Relaxed structures: BaMoWO6

The Mo and W atoms of BaMoWO6 were arranged in different patterns on the sites that they share. All patterns used one cell of 18 atoms with 4 of these sites, and the atoms and the lattice relaxed.

BaMoWO6 (P-31c), spin-polarized, relaxed in PBEsol (VASP):
{"group": "P-31c", "cell": {"a": 5.341, "c": 11.068}, "sites": [["Ba", "2b", 0, 0, 0], ["Mo", "2d", "1/3", "2/3", 0.75], ["O", "12i", 0.0083, 0.3956, 0.1523], ["W", "2c", "1/3", "2/3", 0.25]]}

BaMoWO6 (P-31m), spin-polarized, unstable to distortion according to a learned potential, relaxed in PBEsol (VASP):
{"group": "P-31m", "cell": {"a": 5.364, "c": 10.979}, "sites": [["Ba", "2e", 0, 0, 0.2396], ["Mo", "2c", "1/3", "2/3", 0], ["O", "6k", 0, 0.3918, 0.404], ["O", "6k", 0, 0.3928, 0.9021], ["W", "2d", "1/3", "2/3", 0.5]]}
